Cs2CdSnCl6 (Fm-3m)

The starting structure is a calculated one from the Alexandria database (agm004928390).

Method
The geometry is from HSE06 (VASP, 450 eV cutoff) under symmetry constraints. Single-point runs followed with MS2 (GPAW). Values from r2SCAN (VASP) and the machine-learned potential PET-OMat-S follow a separate relaxation.

Computing times, on virtual CPUs of a shared Intel Xeon server
Method | k-points | One run
HSE06 (VASP) | 3×3×3 | not given
r2SCAN (VASP) | 4×4×4 | not given
MS2 (GPAW) | 4×4×4 | 7.4 min on 2 CPUs
r2SCANh (VASP) | 2×2×2 | not given
PET-OMat-S | n/a | under 1 s on 1 CPU
One run is the wall time to compute the 10-atom cell from scratch, at fixed geometry with those k-points, plus any analysis of its bands, orbitals and charges, which differs between methods. Semilocal runs correct the energies, forces and stresses of HSE06 (VASP) for a coarse k-mesh, and a single run's time leaves them out.

Structure
data_Cs2CdSnCl6
_symmetry_space_group_name_H-M 'Fm-3m'
_symmetry_Int_Tables_number 225
_cell_length_a 10.886
_cell_length_b 10.886
_cell_length_c 10.886
_cell_angle_alpha 90
_cell_angle_beta 90
_cell_angle_gamma 90
loop_
_atom_site_label
_atom_site_fract_x
_atom_site_fract_y
_atom_site_fract_z
Cl1 0 0 0.2428
Cd1 0 0 0
Sn1 0 0 0.5
Cs1 0.25 0.25 0.25

Cd has 6 Cl at 2.64 Å; Sn has 6 Cl at 2.80 Å.

Properties
Band gap (eV): HSE06 gives 2.67, r2SCAN gives 2.14, MS2 gives 2.01
Formation energy (eV/atom): HSE06 gives −1.545, r2SCAN gives −1.698, PET-OMat-S gives −1.641
Volume per atom (Å³): HSE06 gives 32.25, r2SCAN gives 31.70, PET-OMat-S gives 32.93
Bulk modulus (GPa): PET-OMat-S gives 27
Harmonic-mean electron mass (m_e): r2SCAN gives 0.323
Harmonic-mean hole mass (m_e): r2SCAN gives 0.61
Shear modulus (GPa): PET-OMat-S gives 12
Debye temperature from elasticity (K): PET-OMat-S gives 188
Highest TO phonon at Γ (cm⁻¹): PET-OMat-S gives 251

In HSE06 the gap is indirect.

Stability
At 0 K, PBEsol in the program Quantum ESPRESSO finds it unstable, with imaginary vibration at the zone centre (down to 25i cm⁻¹).